Relaxed structures: Nb5Si3

One point defect at a time was put into Nb5Si3: Nb vacancy (8-fold site); Nb interstitial; H interstitial. The perfect cell has 32 atoms. Its lattice was held, and the atoms relaxed.

A neutral Nb vacancy (8-fold site) in Nb5Si3 (P63/mcm), 32-atom cell, relaxed in PBE (VASP):
{"group": "P312", "cell": {"a": 7.567, "c": 10.548}, "sites": [["Nb", "1c", "1/3", "2/3", 0], ["Nb", "1d", "1/3", "2/3", 0.5], ["Nb", "1f", "2/3", "1/3", 0.5], ["Nb", "2h", "1/3", "2/3", 0.2502], ["Nb", "2i", "2/3", "1/3", 0.2398], ["Nb", "6l", 0.002, 0.244, 0.8696], ["Nb", "6l", 0.0023, 0.2544, 0.3719], ["Si", "6l", 0.3938, 0.0027, 0.6247], ["Si", "6l", 0.4007, 0.0067, 0.1181]]}

A neutral Nb interstitial in Nb5Si3 (P63/mcm), 32-atom cell, relaxed in PBE (VASP):
{"group": "P-62m", "cell": {"a": 7.567, "c": 10.548}, "sites": [["Nb", "1b", 0, 0, 0.5], ["Nb", "3f", 0, 0.7484, 0], ["Nb", "3g", 0, 0.6826, 0.5], ["Nb", "4h", "1/3", "2/3", 0.1234], ["Nb", "4h", "1/3", "2/3", 0.374], ["Nb", "6i", 0, 0.2395, 0.254], ["Si", "3f", 0, 0.3912, 0], ["Si", "3g", 0, 0.3579, 0.5], ["Si", "6i", 0, 0.6026, 0.2409]]}

A neutral H interstitial in Nb5Si3 (P63/mcm), 32-atom cell, relaxed in PBE (VASP):
{"group": "P-31m", "cell": {"a": 7.567, "c": 10.548}, "sites": [["H", "1a", 0, 0, 0], ["Nb", "2c", "1/3", "2/3", 0], ["Nb", "2d", "1/3", "2/3", 0.5], ["Nb", "4h", "1/3", "2/3", 0.2504], ["Nb", "6k", 0, 0.2455, 0.1245], ["Nb", "6k", 0, 0.2512, 0.6246], ["Si", "6k", 0, 0.3925, 0.3744], ["Si", "6k", 0, 0.3955, 0.8743]]}
